Computed properties of ZrInTe (I4/mmm)

The starting structure is a calculated one from the Alexandria database (agm005665035).

Method
Structure relaxed by r2SCAN in our DFT code. Relaxed separately: PBEsol (our DFT code) and the machine-learned potential MACE-MPA-0.

Computing times, on virtual CPUs of a shared AMD EPYC server
Method | k-points | One run
r2SCAN (our DFT code) | 9×9×9 | 49 s on 1 CPU
r2SCAN (VASP) | 9×9×9 | not given
PBEsol (our DFT code) | 9×9×9 | 29 s on 1 CPU
r2SCAN+SOC (our DFT code) | 9×9×9 | 55 s on 2 CPUs
HSE06 (our DFT code) | 9×9×9 | 42 s on 12 CPUs
HSE12s (our DFT code) | 9×9×9 | 56 s on 12 CPUs
MACE-MPA-0 | n/a | under 1 s on 1 CPU
One run is the wall time to compute the 6-atom cell from scratch, at fixed geometry with those k-points, plus any analysis of its bands, orbitals and charges, which differs between methods.

The density of states is a broadened average over interpolated bands, and can be 20% or more from the value at the Fermi level itself.

Structure
The crystal is tetragonal (I4/mmm). Its primitive cell in extended XYZ format, in Å:
6
Lattice="0 -4.0529 0 -4.0529 0 0 2.0264 -2.0264 -8.8404" pbc="T T T"
Zr -2.026 -2.026 -6.48
Zr 0 -4.053 -2.361
In 0 -2.026 0
In -2.026 0 0
Te -2.026 -2.026 -3.364
Te 0 -4.053 -5.476

Properties
Property | Method and value
Formation energy (eV/atom) | r2SCAN gives −0.687, PBEsol gives −0.634, MACE-MPA-0 gives −0.538
Volume per atom (Å³) | r2SCAN gives 24.20, PBEsol gives 23.27, MACE-MPA-0 gives 24.41
Bulk modulus (GPa) | PBEsol gives 91, MACE-MPA-0 gives 80
Density of states at E_F (states/eV per atom) | r2SCAN gives 0.43, PBEsol gives 0.43
Shear modulus (GPa) | PBEsol gives 52, MACE-MPA-0 gives 38
Debye temperature from elasticity (K) | PBEsol gives 297, MACE-MPA-0 gives 256
Highest phonon at Γ (cm⁻¹) | PBEsol gives 206, MACE-MPA-0 gives 176

It has no band gap in r2SCAN, and the states at the Fermi level are mainly Zr d and In p. It has none in HSE06 or HSE12s either.

Stability
At 0 K, PBEsol finds no imaginary vibration at the zone centre.